Relaxed structures: AgCuSn

The amount of Au in AgCuSn was varied, by putting it in place of one Cu atom in cells of 30 and 12 atoms. In each cell the atoms and the lattice relaxed.

Au substituting for Cu in AgCuSn (I4/mmm), 10% Au, relaxed in r2SCAN:
{"group": "C2/m", "cell": {"a": 13.238, "b": 12.722, "c": 9.379, "beta": 134.83}, "sites": [["Ag", "4h", 0, 0.3681, 0.5], ["Ag", "8j", 0.1055, 0.1482, 0.309], ["Ag", "8j", 0.2057, 0.3747, 0.1097], ["Au", "2a", 0, 0, 0], ["Cu", "2b", 0, 0.5, 0], ["Cu", "4i", 0.0876, 0, 0.7975], ["Cu", "4i", 0.1127, 0.5, 0.8051], ["Cu", "4i", 0.1919, 0, 0.5769], ["Cu", "4i", 0.2105, 0.5, 0.6158], ["Sn", "4h", 0, 0.1401, 0.5], ["Sn", "8j", 0.095, 0.3667, 0.2975], ["Sn", "8j", 0.2037, 0.1512, 0.0998]]}

Au substituting for Cu in AgCuSn (I4/mmm), 10% Au, relaxed in PBE:
{"group": "C2/m", "cell": {"a": 13.361, "b": 12.885, "c": 9.477, "beta": 134.8}, "sites": [["Ag", "4h", 0, 0.3702, 0.5], ["Ag", "8j", 0.1058, 0.1477, 0.3084], ["Ag", "8j", 0.2069, 0.3769, 0.111], ["Au", "2a", 0, 0, 0], ["Cu", "2b", 0, 0.5, 0], ["Cu", "4i", 0.0857, 0, 0.7959], ["Cu", "4i", 0.1159, 0.5, 0.8071], ["Cu", "4i", 0.1912, 0, 0.575], ["Cu", "4i", 0.212, 0.5, 0.6178], ["Sn", "4h", 0, 0.1436, 0.5], ["Sn", "8j", 0.0941, 0.3651, 0.2968], ["Sn", "8j", 0.2029, 0.1546, 0.0991]]}

Au substituting for Cu in AgCuSn (I4/mmm), 25% Au, relaxed in r2SCAN:
{"group": "C2/m", "cell": {"a": 6.0, "b": 12.801, "c": 5.967, "beta": 90.47}, "sites": [["Ag", "8j", 0.2409, 0.3625, 0.7563], ["Au", "2c", 0, 0, 0.5], ["Cu", "2a", 0, 0, 0], ["Cu", "2b", 0, 0.5, 0], ["Cu", "2d", 0, 0.5, 0.5], ["Sn", "8j", 0.2446, 0.3571, 0.2443]]}

Au substituting for Cu in AgCuSn (I4/mmm), 25% Au, relaxed in PBE:
{"group": "C2/m", "cell": {"a": 6.056, "b": 12.971, "c": 6.024, "beta": 90.61}, "sites": [["Ag", "8j", 0.2409, 0.364, 0.7565], ["Au", "2c", 0, 0, 0.5], ["Cu", "2a", 0, 0, 0], ["Cu", "2b", 0, 0.5, 0], ["Cu", "2d", 0, 0.5, 0.5], ["Sn", "8j", 0.2453, 0.3544, 0.2452]]}
